Relaxed structures: KAg3Se2

Films of KAg3Se2 with (110) faces were cut to different thicknesses. Each has the bulk's composition, and bare surfaces. The in-plane lattice was held at the bulk's, and all atoms relaxed.

The (110) surface of KAg3Se2 (C2/m), 4.2 Å film, relaxed in PBE (Quantum ESPRESSO):
12
Lattice="8.9389 -0.0051 0 -3.5639 7.8645 0 0 0 16.7629" pbc="T T F"
Se 1.341 0.29 6.272
K 3.964 6.517 6.775
Ag 3.445 1.273 7.222
Ag -1.006 6.234 7.407
Ag 0.628 2.4 7.505
Se 5.595 2.27 7.925
Se -0.22 4.347 8.838
Ag 4.747 4.217 9.258
Ag 6.381 0.382 9.356
Ag 1.931 5.344 9.541
K 1.412 0.1 9.988
Se 4.035 6.326 10.491

The (110) surface of KAg3Se2 (C2/m), 8.5 Å film, relaxed in PBE (Quantum ESPRESSO):
24
Lattice="8.9389 -0.0051 0 -3.5639 7.8645 0 0 0 21.0069" pbc="T T F"
Se 5.345 3.175 6.199
Ag 3.572 1.421 6.264
K 8.022 1.218 6.903
Se -1.433 7.344 6.928
Ag 4.018 4.947 7.349
Ag 0.83 7.172 8.098
Ag 4.81 2.401 8.645
Ag 1.995 1.153 8.883
Se 3.196 6.753 8.874
K -2.047 5.079 9.279
Ag 1.885 4.707 9.56
Se 0.3 2.796 9.853
Se 5.077 2.578 11.154
Ag 3.492 0.667 11.447
K 7.423 0.295 11.728
Ag 3.382 4.221 12.124
Se -1.384 6.485 12.133
Ag 0.566 2.973 12.362
Ag 0.983 6.067 12.909
Ag 1.359 0.426 13.658
K 6.293 4.151 14.104
Se 3.245 5.894 14.078
Ag 1.805 3.953 14.743
Se 0.031 2.199 14.807

The (110) surface of KAg3Se2 (C2/m), 12.7 Å film, relaxed in PBE (Quantum ESPRESSO):
36
Lattice="8.9389 -0.0051 0 -3.5639 7.8645 0 0 0 25.2509" pbc="T T F"
Ag 3.803 0.815 6.173
Se 5.53 2.605 6.273
K 8.206 0.597 6.663
Se -1.264 6.751 6.745
Ag 3.959 4.122 7.551
Ag 0.952 6.493 8
Ag 2.118 0.607 8.64
Ag 5.155 1.518 8.627
Se 3.342 6.251 8.735
K -1.971 4.472 8.991
Se 0.712 2.613 9.449
Ag 3.029 2.696 10.462
Ag 0.408 7.69 10.87
Ag 2.543 5.528 11.045
Se 5.385 1.992 11.173
K 8.536 0.129 11.424
Ag 0.32 3.759 11.79
Se -1.212 5.966 11.751
Ag 5.057 0.372 13.461
Se 3.025 6.03 13.5
K 5.78 3.997 13.827
Se -0.007 2.139 14.078
Ag -0.729 6.467 14.206
Ag 1.405 4.306 14.381
Ag 2.348 1.435 14.789
Se 4.666 1.518 15.802
K 3.784 7.523 16.26
Se -1.529 5.744 16.516
Ag 0.222 2.613 16.624
Ag 3.259 3.524 16.611
Ag 0.861 5.502 17.25
Ag 1.418 0.009 17.7
Se 3.077 5.245 18.506
K 6.11 3.529 18.588
Se -0.153 1.526 18.978
Ag 1.575 3.316 19.078
